Crystal record: Sm2Mn3Si6 (Amm2)

The starting structure is that of La2Zn3Ge6 (Cmcm), with La replaced by Sm, Zn replaced by Mn, and Ge replaced by Si.

Method
VASP relaxed the atoms and the lattice in PBE, with PBE PAW potentials (Si, Mn_pv, Sm_3), a 520 eV cutoff, Gaussian smearing of 0.1 eV and 5×5×5 k-points along the computed cell's own vectors. The spins are collinear and spin–orbit coupling is left out, so no moment has an orbital part. An atom's moment is the part within a sphere round it, so the atoms' moments needn't add up to the cell's. In a test, such moments on V to Ni lay typically 0.2 to 0.4 μB from measured ordered moments. In a test, a search of spin orders like the one below ended with antiparallel spins for three in four known antiferromagnets, and with parallel ones for seven in eight ferromagnets.

Computing times, on virtual CPUs of a shared server
Method | k-points | Work | Runs | Total CPU time
PBE (VASP) | 5×5×5 | 1 cell of 22 atoms, relaxed | 8 | 11 h
A total includes any relaxation, mostly from another method's geometry, and further runs for band edges, spin states, other properties or references, whose cells and meshes can differ.

The relaxed crystal lies within 0.1 Å of the higher symmetry Cmcm. In a test of crystals so near a higher symmetry, about one in twenty had stopped over 1 meV per atom short of its minimum. The 4f electrons of Sm are frozen in the core, as in Sm³⁺, so no computed moment includes theirs. By Hund's rules the free ion has 0.71 μB, from spin and orbit together, and a crystal's field can lower that. The PBE formation energy is against the pure elements, each relaxed by the same method, and has no fitted corrections. In a test on known compounds, such values lay typically 0.05 eV per atom from measured enthalpies, and over 0.18 in one case of ten. It doesn't show whether the crystal is stable against other compounds.

Structure
The crystal is orthorhombic, Amm2 (No. 38), with a = 5.547 Å, b = 5.553 Å, c = 24.848 Å. These and the sites are of the conventional cell, and the computed one has 22 atoms.

Element | Site | Position | Spin moment in PBE, without the 4f electrons of Sm (μB)
Si | 8f | 0.2222, 0.2784, 0.2973 | −0.03
Si | 8f | 0.2778, 0.2215, 0.2027 | 0.04
Si | 2a | 0, 0, 0.9478 | −0.08
Si | 2b | 1/2, 0, 0.4407 | −0.09
Si | 2b | 1/2, 0, 0.0522 | −0.09
Si | 2a | 0, 0, 0.5591 | −0.06
Mn | 8f | 0.2501, 0.2403, 0.4997 | 2.16
Mn | 2b | 1/2, 0, 0.3397 | 2.32
Mn | 2a | 0, 0, 0.6603 | −2.34
Sm | 2b | 1/2, 0, 0.8928 | −0.05
Sm | 2a | 0, 0, 0.3918 | −0.05
Sm | 2b | 1/2, 0, 0.6087 | −0.02
Sm | 2a | 0, 0, 0.1079 | −0.04

Results
Property | Method and value
Net spin moment of the 22-atom cell, without the 4f electrons of Sm | PBE gives 8.18 μB
Formation energy | PBE gives −0.379 eV/atom
Volume | PBE gives 17.39 Å³ per atom

In PBE the state given has antiparallel spins that don't cancel, and no gap or one of under 0.1 eV. Its spins started with sizes of 4 μB on Mn. The crystal was first relaxed from a start with parallel spins, and two other patterns of signs were then tried at that geometry. The lower lay 33 meV per atom of Mn below the first state, so it was relaxed in its turn and is the one given. The first had parallel spins, with a net moment of 12.77 μB for this cell. An order that wasn't tried may lie lower. The relaxation kept the symmetry of the atoms and their starting spins. Any distortions of under 0.02 Å were then averaged out. The crystal started in the space group Cmcm and ended in Amm2. That change may belong to this one state at 0 K, and need not be seen in a sample.